Tetragonal Te3SO12 from first principles

Te3SO12 was built from W3MoO12 (P4; itself made from WO3 by substitution) by replacing W by Te, then replacing Mo by S.

Method
We optimised the atoms and lattice with plane-wave PBEsol in our DFT code, keeping the symmetry. We then ran r2SCAN (our DFT code) on the result. For comparison we relaxed it with the machine-learned potential PET-OMAD-S.

Computing times, on virtual CPUs of a shared Intel Xeon (Granite Rapids) server
Method | k-points | One run
PBEsol (our DFT code) | 6×6×4 | 90 s on 1 CPU
r2SCAN (our DFT code) | 6×6×4 | 64 s on 1 CPU
PET-OMAD-S | n/a | under 1 s on 1 CPU
One run is the wall time to compute the 16-atom cell from scratch, at fixed geometry with those k-points, plus any analysis of its bands, orbitals and charges, which differs between methods.

A machine-learned potential finds that this structure, once disturbed, distorts and gains at least 132 meV per atom. The density of states is a broadened average over interpolated bands, and can be 20% or more from the value at the Fermi level itself. The orbitals' densities at the program's own Fermi level add up to more than the PBEsol density of states. Two such values in three are over 10% too low, and some by half. The formation energy's elemental references include the S8 molecule.

Structure
data_Te3SO12
_symmetry_space_group_name_H-M 'P4/m'
_symmetry_Int_Tables_number 83
_cell_length_a 5.078
_cell_length_b 5.078
_cell_length_c 7.409
_cell_angle_alpha 90
_cell_angle_beta 90
_cell_angle_gamma 90
loop_
_atom_site_label
_atom_site_fract_x
_atom_site_fract_y
_atom_site_fract_z
O1 0.1625 0.2922 0.5
O2 0.3303 0.169 0
O3 0 0 0.267
O4 0.5 0.5 0.2505
S1 0 0 0.5
Te1 0 0 0
Te2 0.5 0.5 0
Te3 0.5 0.5 0.5

Properties
Formation energy (eV/atom): PBEsol gives −0.577
Volume per atom (Å³): PBEsol gives 11.94, PET-OMAD-S gives 13.42
Density of states within 0.4 eV of E_F (states/eV per atom): PBEsol gives 0.20, r2SCAN gives 0.11

It has no band gap in PBEsol, and the states at the Fermi level are mainly O p. In VASP, PBEsol gives a formation energy of −0.633 eV/atom.

Stability
At 0 K, PET-OMAD-S finds it unstable, with imaginary vibration at the zone centre (down to 430i cm⁻¹).